Relaxed structures: Hf2Ti2NbN5

One point defect at a time was put into Hf2Ti2NbN5: Ti vacancy (site 2 of 2); Ti-on-Hf antisite (site 2 of 2). The perfect cell has 30 atoms. Its lattice was held, and the atoms relaxed.

Hf2Ti2NbN5 (Cm), relaxed in PBEsol (Quantum ESPRESSO):
{"group": "Cm", "cell": {"a": 10.233, "b": 3.092, "c": 7.597, "beta": 119.7}, "sites": [["Hf", "2a", 0.0034, 0, 0.0048], ["Hf", "2a", 0.3977, 0, 0.5934], ["N", "2a", 0.0081, 0, 0.5065], ["N", "2a", 0.1017, 0.5, 0.8967], ["N", "2a", 0.1956, 0, 0.3041], ["N", "2a", 0.2949, 0.5, 0.697], ["N", "2a", 0.4014, 0, 0.0958], ["Nb", "2a", 0.3058, 0.5, 0.2001], ["Ti", "2a", 0.0911, 0.5, 0.4002], ["Ti", "2a", 0.2002, 0, 0.8013]]}

A neutral Ti vacancy (site 2 of 2) in Hf2Ti2NbN5 (Cm), 30-atom cell, relaxed in PBEsol (Quantum ESPRESSO):
29
Lattice="5.1166 -4.6378 -0.0164 5.1166 4.6378 -0.0164 -3.7422 0 6.6109" pbc="T T T"
Hf 5.039 1.546 -0.009
N 3.726 -0.077 0.627
N 3.726 3.169 0.627
N 3.727 -3.092 0.693
Ti 2.327 -1.485 1.301
Ti 7.443 -0.061 1.284
N 6.033 -1.472 2.017
N 0.916 -0.074 2.034
N 6.062 1.546 1.956
Hf 4.695 -3.092 2.634
Hf 4.552 0.034 2.656
Hf 4.552 3.058 2.656
N 8.3 0.017 3.244
N 3.184 -1.563 3.26
N 3.179 1.546 3.351
Ti 1.873 -3.092 3.876
Ti 1.912 0.014 3.918
Ti 1.912 3.078 3.918
N 0.501 -1.571 4.599
N 5.618 0.025 4.582
N 0.496 1.546 4.597
Nb 4.133 -1.519 5.281
Nb -0.984 -0.027 5.297
Nb 4.136 1.546 5.353
N 2.805 -3.092 5.846
N 2.74 0.02 5.951
N 2.74 3.071 5.951
Hf 1.473 -1.583 6.574
Hf -3.644 0.038 6.591

A neutral Ti-on-Hf antisite (site 2 of 2) in Hf2Ti2NbN5 (Cm), 30-atom cell, relaxed in PBEsol (Quantum ESPRESSO):
30
Lattice="5.1166 -4.6378 -0.0164 5.1166 4.6378 -0.0164 -3.7422 0 6.6109" pbc="T T T"
N 3.678 -3.098 0.664
N 3.703 0 0.697
N 3.678 3.098 0.664
Ti 2.355 -1.505 1.323
Ti 2.355 1.505 1.323
Ti 7.403 0 1.35
N 6.065 -1.521 1.991
N 0.954 0 1.991
N 6.065 1.521 1.991
Hf 4.649 -3.057 2.664
Ti 4.612 0 2.7
Hf 4.649 3.057 2.664
N 3.196 -1.533 3.239
N 8.323 0 3.232
N 3.196 1.533 3.239
Ti 1.903 -3.118 3.94
Ti 1.966 0 3.92
Ti 1.903 3.118 3.94
N 5.62 0 4.529
N 0.511 -1.537 4.595
N 0.511 1.537 4.595
Nb 4.128 -1.523 5.227
Nb 4.128 1.523 5.227
Nb -1.022 0 5.281
N 2.753 -3.07 5.958
N 2.755 0 5.954
N 2.753 3.07 5.958
Hf 6.481 0 6.537
Hf 1.357 -1.532 6.582
Hf 1.357 1.532 6.582
